Crystal record: Mo2CuAl3 (P63/mmc)

Mo2CuAl3 was built from Nb2CuAl3 (P63/mmc) by replacing Nb by Mo.

r2SCAN: meta-GGA DFT (VASP), gave the structure
HSE06: hybrid DFT (VASP), at the r2SCAN geometry
PBEsol: plane-wave DFT (Quantum ESPRESSO), relaxed for itself
PET-OMat-S: machine-learned potential, relaxed for itself

Computing times, on virtual CPUs of a shared AMD EPYC server
Method | k-points | One run
r2SCAN (VASP) | 7×7×4 | not given
r2SCAN (GPAW) | 7×7×4 | 1.9 min on 8 CPUs
PBEsol (Quantum ESPRESSO) | 7×7×4 | not given
OFR2 (VASP) | 7×7×4 | not given
revTPSS (VASP) | 7×7×4 | not given
HSE06 (VASP) | 6×6×4 | not given
PET-OMat-S | n/a | under 1 s on 1 CPU
PBEsol+DMFT (w2dynamics) | 8×8×4 | not given
One run is the wall time to compute the 12-atom cell from scratch, at fixed geometry with those k-points, plus any analysis of its bands, orbitals and charges, which differs between methods. HSE06 (VASP) takes its exact exchange from every second k-point along each axis. DMFT's k-points and times are for primitive cells, which can have fewer atoms, and one run covers its bands and all the iterations of its loop.

HSE06 tends to make a metal's bands too wide and its moments too large, so a GGA is often nearer to measurement. The density of states is a broadened average over interpolated bands, and can be 20% or more from the value at the Fermi level itself.

data_Mo2CuAl3
_symmetry_space_group_name_H-M 'P63/mmc'
_symmetry_Int_Tables_number 194
_cell_length_a 5.028
_cell_length_b 5.028
_cell_length_c 7.665
_cell_angle_alpha 90
_cell_angle_beta 90
_cell_angle_gamma 120
loop_
_atom_site_label
_atom_site_fract_x
_atom_site_fract_y
_atom_site_fract_z
Al1 0.3408 0.1704 0.25
Cu1 0 0 0
Mo1 0.3333 0.6667 0.0666

Formation energy (eV/atom): r2SCAN gives −0.239, PBEsol gives −0.190, PET-OMat-S gives −0.167
Volume per atom (Å³): r2SCAN gives 13.99, PBEsol gives 13.81, PET-OMat-S gives 14.27
Bulk modulus (GPa): PET-OMat-S gives 156
Density of states within 0.4 eV of E_F (states/eV per atom): r2SCAN gives 0.46, HSE06 gives 0.34, PBEsol gives 0.48

It has no band gap in r2SCAN, and the states at the Fermi level are mainly Mo d. It has none in HSE06 either. Dynamical mean-field theory (PBEsol+DMFT in w2dynamics; U = 3.2 eV and J = 0.53 eV on Mo d) describes the paramagnet at 600 K. Such results depend on U and J. The paramagnet is a Fermi liquid. It has a mass enhancement of 1.1 and no large unscreened d moment.

At 0 K, PET-OMat-S finds no imaginary vibration in a supercell of 48 atoms.